Computed properties of Zn6SSe2Te3 (Amm2)

Zn6SSe2Te3 was modelled from Cd6SSe2Te3 (Pmm2; itself made from Cd2SeTe by substitution) by replacing Cd by Zn, then rearranging the S and Se atoms into a pattern of space group Amm2.

Method
HSE06: hybrid DFT (our DFT code), gave the structure
r2SCAN: meta-GGA DFT (our DFT code), relaxed for itself
r2SCAN+rVV10+SOC: meta-GGA DFT (our DFT code), at the HSE06 geometry

Computing times, on virtual CPUs of a shared AMD EPYC server
Method | k-points | One run
HSE06 (our DFT code) | 3×3×2 | 1.7 min on 6 CPUs
HSE06 (VASP) | 2×2×2 | not given
r2SCAN (our DFT code) | 3×3×2 | 1.8 min on 2 CPUs
MS1 (VASP) | 3×3×2 | not given
r2SCAN+rVV10+SOC (our DFT code) | 3×3×2 | 82 s on 8 CPUs
M06-SX (VASP) | 2×2×1 | not given
One run is the wall time to compute the 24-atom cell from scratch, at fixed geometry with those k-points, plus any analysis of its bands, orbitals and charges, which differs between methods. Semilocal runs correct the energies, forces and stresses of HSE06 (VASP) for a coarse k-mesh, and a single run's time leaves them out.

The formation energy's elemental references include the S8 molecule.

Structure
{"space_group": "Amm2 (No. 38)", "abc_angstrom": [12.498, 8.331, 11.719], "angles": [90, 90, 90], "sites": [["S", "4c", 0.1638, 0, 0.2497], ["Se", "4c", 0.1662, 0, 0.7482], ["Se", "2b", 0.5, 0, 0.2504], ["Se", "2b", 0.5, 0, 0.7489], ["Zn", "2a", 0, 0, 0.8652], ["Zn", "2a", 0, 0, 0.3604], ["Zn", "8f", 0.1659, 0.2415, 0.137], ["Zn", "4c", 0.3327, 0, 0.8645], ["Zn", "4c", 0.3256, 0, 0.362], ["Zn", "4e", 0.5, 0.2498, 0.1323], ["Te", "4d", 0, 0.2496, 0.4994], ["Te", "8f", 0.3314, 0.2498, 0.4992]]}

Properties
Method | Band gap (eV) | Formation energy (eV/atom) | Volume per atom (Å³) | Harmonic-mean electron mass (m_e)
HSE06 | 1.87 | −0.722 | 25.42 | n/a
r2SCAN | 1.43 | −0.689 | 25.00 | 0.141
r2SCAN+rVV10+SOC | 1.13 | n/a | n/a | n/a

In HSE06 the gap is direct in this ordered cell; the valence edge is mainly Te p.

Stability
At 0 K, PBEsol in our DFT code finds no imaginary vibration at the zone centre.